TaNb3AsN3 (Pmm2)

This crystal was derived from TaNb3AsP3 (Pmm2; itself made from NbP by substitution) by replacing P by N.

The geometry is from r2SCAN (our DFT code, 500 eV cutoff) under symmetry constraints. Values from the hybrid HSE06 (our DFT code), PBEsol (our DFT code) and the hybrid HISS+SOC (our DFT code) follow a separate relaxation.

Computing times, on virtual CPUs of a shared AMD EPYC server
Method | k-points | One run
r2SCAN (our DFT code) | 13×13×4 | 2 min on 1 CPU
PBEsol (our DFT code) | 13×13×4 | 77 s on 1 CPU
LAK (VASP) | 13×13×4 | not given
OFR2 (VASP) | 13×13×4 | not given
HSE06 (our DFT code) | 11×11×3 | 70 s on 4 CPUs
HISS+SOC (our DFT code) | 11×11×3 | 3 min on 16 CPUs
One run is the wall time to compute the 8-atom cell from scratch, at fixed geometry with those k-points, plus any analysis of its bands, orbitals and charges, which differs between methods.

HSE06 tends to make a metal's bands too wide and its moments too large, so a GGA is often nearer to measurement. HISS+SOC tends to make a metal's bands too wide and its moments too large, so a GGA is often nearer to measurement. HISS is a doubly range-separated hybrid on PBE, with exact exchange only at middle range. The density of states is a broadened average over interpolated bands, and can be 20% or more from the value at the Fermi level itself.

The crystal is orthorhombic (Pmm2). Its primitive cell in POSCAR format:
TaNb3AsN3
1.0
2.891 0 0
0 2.9852 0
0 0 11.6072
N As Nb Ta
3 1 3 1
Direct
0 0 0.0853
0.5 0 0.3008
0 0.5 0.8621
0.5 0.5 0.5964
0 0 0.4514
0.5 0.5 0.0112
0.5 0 0.7922
0 0.5 0.231

Property | Method and value
Formation energy (eV/atom) | r2SCAN gives −0.906, HSE06 gives −0.874, PBEsol gives −0.921
Volume per atom (Å³) | r2SCAN gives 12.52, HSE06 gives 12.32, PBEsol gives 12.28, HISS+SOC gives 12.22
Bulk modulus (GPa) | PBEsol gives 264
Density of states at E_F (states/eV per atom) | r2SCAN gives 0.41, HSE06 gives 0.28, PBEsol gives 0.43, HISS+SOC gives 0.25
Shear modulus (GPa) | PBEsol gives 108
Debye temperature from elasticity (K) | PBEsol gives 481
Highest phonon at Γ (cm⁻¹) | r2SCAN gives 564, PBEsol gives 566

It has no band gap in r2SCAN, and the states at the Fermi level are mainly Nb d. It has none in HSE06 or HISS+SOC either.

At 0 K, r2SCAN finds no imaginary vibration at the zone centre.